Relaxed structures: SnPtS4

A uniaxial stress strained SnPtS4 along [1-100]. Positive strain is tensile. The atoms and the rest of the lattice relaxed, so that the only stress is the imposed one.

SnPtS4 (P-3m1), +1.5% uniaxial strain along [1-100], relaxed in r2SCAN+D3(BJ) (VASP):
{"group": "C2/m", "cell": {"a": 6.324, "b": 3.585, "c": 11.063, "beta": 90.35}, "sites": [["Pt", "2a", 0, 0, 0], ["S", "4i", 0.1657, 0.5, 0.3666], ["S", "4i", 0.1671, 0.5, 0.8926], ["Sn", "2c", 0, 0, 0.5]]}

SnPtS4 (P-3m1), +1.5% uniaxial strain along [1-100], relaxed in rev-vdW-DF2 (Quantum ESPRESSO):
{"group": "C2/m", "cell": {"a": 6.382, "b": 3.619, "c": 10.815, "beta": 90.37}, "sites": [["Pt", "2a", 0, 0, 0], ["S", "4i", 0.1658, 0.5, 0.3614], ["S", "4i", 0.167, 0.5, 0.8903], ["Sn", "2c", 0, 0, 0.5]]}

SnPtS4 (P-3m1), +3% uniaxial strain along [1-100], relaxed in r2SCAN+D3(BJ) (VASP):
{"group": "C2/m", "cell": {"a": 6.418, "b": 3.575, "c": 10.973, "beta": 90.61}, "sites": [["Pt", "2a", 0, 0, 0], ["S", "4i", 0.1649, 0.5, 0.3662], ["S", "4i", 0.1677, 0.5, 0.8927], ["Sn", "2c", 0, 0, 0.5]]}

SnPtS4 (P-3m1), +3% uniaxial strain along [1-100], relaxed in rev-vdW-DF2 (Quantum ESPRESSO):
{"group": "C2/m", "cell": {"a": 6.477, "b": 3.609, "c": 10.708, "beta": 90.66}, "sites": [["Pt", "2a", 0, 0, 0], ["S", "4i", 0.165, 0.5, 0.3607], ["S", "4i", 0.1674, 0.5, 0.8903], ["Sn", "2c", 0, 0, 0.5]]}

SnPtS4 (P-3m1), +4.5% uniaxial strain along [1-100], relaxed in r2SCAN+D3(BJ) (VASP):
{"group": "C2/m", "cell": {"a": 6.511, "b": 3.565, "c": 10.878, "beta": 90.8}, "sites": [["Pt", "2a", 0, 0, 0], ["S", "4i", 0.1641, 0.5, 0.3657], ["S", "4i", 0.1682, 0.5, 0.8928], ["Sn", "2c", 0, 0, 0.5]]}

SnPtS4 (P-3m1), +4.5% uniaxial strain along [1-100], relaxed in rev-vdW-DF2 (Quantum ESPRESSO):
{"group": "C2/m", "cell": {"a": 6.571, "b": 3.6, "c": 10.596, "beta": 90.87}, "sites": [["Pt", "2a", 0, 0, 0], ["S", "4i", 0.1644, 0.5, 0.3599], ["S", "4i", 0.1679, 0.5, 0.8902], ["Sn", "2c", 0, 0, 0.5]]}

SnPtS4 (P-3m1), +4.5% uniaxial strain along [1-100], other dimensions held, relaxed in r2SCAN+D3(BJ) (VASP):
{"group": "C2/m", "cell": {"a": 6.511, "b": 3.597, "c": 11.147, "beta": 90.0}, "sites": [["Pt", "2a", 0, 0, 0], ["S", "4i", 0.1664, 0.5, 0.3691], ["S", "4i", 0.1698, 0.5, 0.8958], ["Sn", "2c", 0, 0, 0.5]]}

SnPtS4 (P-3m1), +4.5% uniaxial strain along [1-100], other dimensions held, relaxed in rev-vdW-DF2 (Quantum ESPRESSO):
{"group": "C2/m", "cell": {"a": 6.571, "b": 3.63, "c": 10.914, "beta": 90.0}, "sites": [["Pt", "2a", 0, 0, 0], ["S", "4i", 0.1666, 0.5, 0.3641], ["S", "4i", 0.1697, 0.5, 0.8937], ["Sn", "2c", 0, 0, 0.5]]}
